Relaxed structures: GeSb2Te4

In GeSb2Te4, one Sb atom in 8 (site 1 of 2) was replaced by B, Y or Lu. All runs used one cell of 28 atoms, in which the atoms and the lattice relaxed.

GeSb2Te4 (R3m), relaxed in optB88-vdW (CP2K):
{"group": "R3m", "cell": {"a": 4.332, "c": 43.779}, "sites": [["Ge", "3a", 0, 0, 0.0055], ["Sb", "3a", 0, 0, 0.2455], ["Sb", "3a", 0, 0, 0.4851], ["Te", "3a", 0, 0, 0.1119], ["Te", "3a", 0, 0, 0.3717], ["Te", "3a", 0, 0, 0.6192], ["Te", "3a", 0, 0, 0.8661]]}

B substituting for Sb (site 1 of 2) in GeSb2Te4 (R3m), 1 in 8, relaxed in r2SCAN+rVV10 (our DFT code):
{"group": "R3m", "cell": {"a": 8.356, "c": 43.397}, "sites": [["B", "3a", 0, 0, 0.2774], ["Ge", "3a", 0, 0, 0.0035], ["Ge", "9b", 0.0008, 0.5004, 0.0042], ["Sb", "3a", 0, 0, 0.4923], ["Sb", "9b", 0.0037, 0.5018, 0.4827], ["Sb", "9b", 0.0096, 0.5048, 0.242], ["Te", "3a", 0, 0, 0.1096], ["Te", "3a", 0, 0, 0.3704], ["Te", "3a", 0, 0, 0.6171], ["Te", "3a", 0, 0, 0.8631], ["Te", "9b", 0.0059, 0.503, 0.1123], ["Te", "9b", 0.0098, 0.5049, 0.8672], ["Te", "9b", 0.1691, 0.3383, 0.7035], ["Te", "9b", 0.1834, 0.3667, 0.9504]]}

B substituting for Sb (site 1 of 2) in GeSb2Te4 (R3m), 1 in 8, relaxed in rVV10 (our DFT code):
{"group": "R3m", "cell": {"a": 8.541, "c": 43.723}, "sites": [["B", "3a", 0, 0, 0.7221], ["Ge", "3a", 0, 0, 0.9958], ["Ge", "9b", 0.1672, 0.3344, 0.3276], ["Sb", "3a", 0, 0, 0.5086], ["Sb", "9b", 0.1686, 0.3372, 0.852], ["Sb", "9b", 0.1716, 0.3432, 0.0916], ["Te", "3a", 0, 0, 0.1371], ["Te", "3a", 0, 0, 0.3827], ["Te", "3a", 0, 0, 0.6274], ["Te", "3a", 0, 0, 0.8918], ["Te", "9b", 0.0068, 0.5034, 0.6282], ["Te", "9b", 0.0362, 0.5181, 0.383], ["Te", "9b", 0.1697, 0.3393, 0.2225], ["Te", "9b", 0.1717, 0.3433, 0.4664]]}

B substituting for Sb (site 1 of 2) in GeSb2Te4 (R3m), 1 in 8, relaxed in optB88-vdW (CP2K):
{"group": "R3m", "cell": {"a": 8.564, "c": 44.39}, "sites": [["B", "3a", 0, 0, 0.2772], ["Ge", "3a", 0, 0, 0.0045], ["Ge", "9b", 0.0012, 0.5006, 0.0056], ["Sb", "3a", 0, 0, 0.4926], ["Sb", "9b", 0.0045, 0.5022, 0.4815], ["Sb", "9b", 0.0095, 0.5048, 0.2414], ["Te", "3a", 0, 0, 0.1087], ["Te", "3a", 0, 0, 0.3721], ["Te", "3a", 0, 0, 0.616], ["Te", "3a", 0, 0, 0.8626], ["Te", "9b", 0.0062, 0.5031, 0.1117], ["Te", "9b", 0.0096, 0.5048, 0.8672], ["Te", "9b", 0.1697, 0.3394, 0.7049], ["Te", "9b", 0.1847, 0.3694, 0.9498]]}

Y substituting for Sb (site 1 of 2) in GeSb2Te4 (R3m), 1 in 8, relaxed in r2SCAN+rVV10 (our DFT code):
{"group": "R3m", "cell": {"a": 8.451, "c": 43.179}, "sites": [["Ge", "3a", 0, 0, 0.004], ["Ge", "9b", 0.1675, 0.3349, 0.3379], ["Sb", "3a", 0, 0, 0.4814], ["Sb", "9b", 0.1673, 0.3346, 0.8201], ["Sb", "9b", 0.1686, 0.3371, 0.5814], ["Te", "3a", 0, 0, 0.1133], ["Te", "3a", 0, 0, 0.3699], ["Te", "3a", 0, 0, 0.6211], ["Te", "3a", 0, 0, 0.8671], ["Te", "9b", 0.0009, 0.5004, 0.3702], ["Te", "9b", 0.1674, 0.3349, 0.1995], ["Te", "9b", 0.1692, 0.3385, 0.4455], ["Te", "9b", 0.1703, 0.3406, 0.9529], ["Y", "3a", 0, 0, 0.2408]]}

Y substituting for Sb (site 1 of 2) in GeSb2Te4 (R3m), 1 in 8, relaxed in rVV10 (our DFT code):
{"group": "R3m", "cell": {"a": 8.639, "c": 43.426}, "sites": [["Ge", "3a", 0, 0, 0.9947], ["Ge", "9b", 0.0011, 0.5006, 0.9938], ["Sb", "3a", 0, 0, 0.519], ["Sb", "9b", 0.001, 0.5005, 0.5147], ["Sb", "9b", 0.0035, 0.5017, 0.7524], ["Te", "3a", 0, 0, 0.1335], ["Te", "3a", 0, 0, 0.3791], ["Te", "3a", 0, 0, 0.6278], ["Te", "3a", 0, 0, 0.8884], ["Te", "9b", 0.0039, 0.5019, 0.8892], ["Te", "9b", 0.0085, 0.5042, 0.3807], ["Te", "9b", 0.1668, 0.3336, 0.4674], ["Te", "9b", 0.1668, 0.3336, 0.9611], ["Y", "3a", 0, 0, 0.7594]]}

Y substituting for Sb (site 1 of 2) in GeSb2Te4 (R3m), 1 in 8, relaxed in optB88-vdW (CP2K):
{"group": "R3m", "cell": {"a": 8.656, "c": 44.007}, "sites": [["Ge", "3a", 0, 0, 0.9949], ["Ge", "9b", 0.0012, 0.5006, 0.9939], ["Sb", "3a", 0, 0, 0.5185], ["Sb", "9b", 0.0013, 0.5007, 0.5139], ["Sb", "9b", 0.0035, 0.5018, 0.7527], ["Te", "3a", 0, 0, 0.1334], ["Te", "3a", 0, 0, 0.3799], ["Te", "3a", 0, 0, 0.6281], ["Te", "3a", 0, 0, 0.8873], ["Te", "9b", 0, 0.5, 0.6281], ["Te", "9b", 0.0037, 0.5018, 0.8882], ["Te", "9b", 0.0105, 0.5052, 0.3819], ["Te", "9b", 0.1676, 0.3351, 0.4671], ["Y", "3a", 0, 0, 0.7599]]}

Lu substituting for Sb (site 1 of 2) in GeSb2Te4 (R3m), 1 in 8, relaxed in r2SCAN+rVV10 (our DFT code):
{"group": "R3m", "cell": {"a": 8.442, "c": 43.08}, "sites": [["Ge", "3a", 0, 0, 0.0037], ["Ge", "9b", 0.1672, 0.3344, 0.3378], ["Lu", "3a", 0, 0, 0.2409], ["Sb", "3a", 0, 0, 0.4819], ["Sb", "9b", 0.1676, 0.3351, 0.8203], ["Sb", "9b", 0.1682, 0.3365, 0.5812], ["Te", "3a", 0, 0, 0.1132], ["Te", "3a", 0, 0, 0.37], ["Te", "3a", 0, 0, 0.6211], ["Te", "3a", 0, 0, 0.867], ["Te", "9b", 0.0003, 0.5002, 0.3701], ["Te", "9b", 0.0024, 0.5012, 0.8669], ["Te", "9b", 0.1688, 0.3376, 0.4457], ["Te", "9b", 0.1723, 0.3446, 0.9522]]}

Lu substituting for Sb (site 1 of 2) in GeSb2Te4 (R3m), 1 in 8, relaxed in rVV10 (our DFT code):
{"group": "R3m", "cell": {"a": 8.63, "c": 43.342}, "sites": [["Ge", "3a", 0, 0, 0.0051], ["Ge", "9b", 0.167, 0.334, 0.3394], ["Lu", "3a", 0, 0, 0.2408], ["Sb", "3a", 0, 0, 0.4814], ["Sb", "9b", 0.1674, 0.3347, 0.8188], ["Sb", "9b", 0.1681, 0.3363, 0.5808], ["Te", "3a", 0, 0, 0.1115], ["Te", "3a", 0, 0, 0.3723], ["Te", "3a", 0, 0, 0.6209], ["Te", "3a", 0, 0, 0.8664], ["Te", "9b", 0.0038, 0.5019, 0.8666], ["Te", "9b", 0.1668, 0.3336, 0.7055], ["Te", "9b", 0.1681, 0.3363, 0.4443], ["Te", "9b", 0.1726, 0.3453, 0.9521]]}
